Relaxed structures: YSc2S3

Films of YSc2S3 with (10-10) faces were cut to different thicknesses. Each has the bulk's composition, and bare surfaces. Indices refer to the conventional cell of the ordered crystal (P-3m1). On the cubic axes of the simpler crystal in which Sc and Y aren't told apart, (10-10) is of the type {211}. The in-plane lattice was held at the bulk's, and all atoms relaxed.

The (10-10) surface of YSc2S3 (P-3m1), 6.4 Å film, relaxed in r2SCAN:
12
Lattice="3.7576 0 0 0 9.2238 0 0 0 18.3574" pbc="T T F"
S 0 7.601 6.422
Sc 0 3.089 6.785
Y 1.879 9.169 7.344
S 1.879 4.562 7.588
Sc 0 6.142 8.507
S 0 1.561 8.745
S 1.879 7.663 9.612
Sc 1.879 3.081 9.85
S 0 4.662 10.769
Y 0 0.055 11.014
Sc 1.879 6.135 11.573
S 1.879 1.623 11.936

The (10-10) surface of YSc2S3 (P-3m1), 6.4 Å film, relaxed in PBEsol:
12
Lattice="3.7116 0 0 0 9.1164 0 0 0 18.3574" pbc="T T F"
S 0 7.489 6.447
Sc 0 3.102 6.832
Y 1.856 9.018 7.416
S 1.856 4.551 7.584
Sc 0 6.068 8.562
S 0 1.543 8.717
S 1.856 7.574 9.641
Sc 1.856 3.049 9.796
S 0 4.566 10.773
Y 0 0.098 10.941
Sc 1.856 6.014 11.526
S 1.856 1.627 11.91

The (10-10) surface of YSc2S3 (P-3m1), 9.6 Å film, relaxed in r2SCAN:
18
Lattice="3.7576 0 0 0 9.2238 0 0 0 21.5718" pbc="T T F"
S 0 7.576 6.463
Sc 0 3.134 6.737
Y 1.879 9.177 7.31
S 1.879 4.592 7.552
Sc 0 6.099 8.56
S 0 1.601 8.656
S 1.879 7.611 9.615
Sc 1.879 3.108 9.734
Y 0 0 10.786
S 0 4.612 10.786
Sc 1.879 6.116 11.838
S 1.879 1.613 11.957
S 0 7.623 12.916
Sc 0 3.125 13.012
S 1.879 4.632 14.02
Y 1.879 0.047 14.262
Sc 0 6.09 14.835
S 0 1.647 15.109

The (10-10) surface of YSc2S3 (P-3m1), 9.6 Å film, relaxed in PBEsol:
18
Lattice="3.7116 0 0 0 9.1164 0 0 0 21.5718" pbc="T T F"
S 0 7.466 6.509
Sc 0 3.115 6.793
Y 1.856 9.04 7.406
S 1.856 4.554 7.573
Sc 0 6.018 8.608
S 0 1.582 8.671
S 1.856 7.507 9.641
Sc 1.856 3.064 9.728
Y 0 0 10.786
S 0 4.558 10.786
Sc 1.856 6.053 11.844
S 1.856 1.609 11.931
S 0 7.534 12.901
Sc 0 3.099 12.964
S 1.856 4.562 13.999
Y 1.856 0.076 14.166
Sc 0 6.001 14.778
S 0 1.65 15.063

The (10-10) surface of YSc2S3 (P-3m1), 12.9 Å film, relaxed in r2SCAN:
24
Lattice="3.7576 0 0 0 9.2238 0 0 0 24.7862" pbc="T T F"
S 0 7.573 6.437
Sc 0 3.12 6.708
Y 1.879 9.169 7.307
S 1.879 4.587 7.52
Sc 0 6.086 8.494
S 0 1.592 8.621
S 1.879 7.591 9.629
Sc 1.879 3.086 9.704
S 0 4.632 10.74
Y 0 0.04 10.768
S 1.879 1.666 11.889
Sc 1.879 6.081 11.901
Sc 0 3.143 12.885
S 0 7.558 12.897
S 1.879 4.592 14.046
Y 1.879 9.184 14.018
Sc 0 6.138 15.082
S 0 1.633 15.157
S 1.879 7.632 16.166
Sc 1.879 3.138 16.292
S 0 4.637 17.266
Y 0 0.055 17.479
Sc 1.879 6.104 18.078
S 1.879 1.651 18.35

The (10-10) surface of YSc2S3 (P-3m1), 12.9 Å film, relaxed in PBEsol:
24
Lattice="3.7116 0 0 0 9.1164 0 0 0 24.7862" pbc="T T F"
S 0 7.459 6.493
Sc 0 3.101 6.785
Y 1.856 9.019 7.423
S 1.856 4.549 7.561
Sc 0 6.011 8.566
S 0 1.572 8.654
Sc 1.856 3.048 9.717
S 1.856 7.486 9.675
Y 0 0.035 10.783
S 0 4.564 10.764
S 1.856 1.654 11.892
Sc 1.856 6.007 11.891
Sc 0 3.109 12.895
S 0 7.462 12.895
S 1.856 4.552 14.023
Y 1.856 9.081 14.004
S 0 1.63 15.112
Sc 0 6.068 15.069
S 1.856 7.545 16.132
Sc 1.856 3.106 16.22
S 0 4.568 17.226
Y 0 0.097 17.363
Sc 1.856 6.016 18.001
S 1.856 1.658 18.293
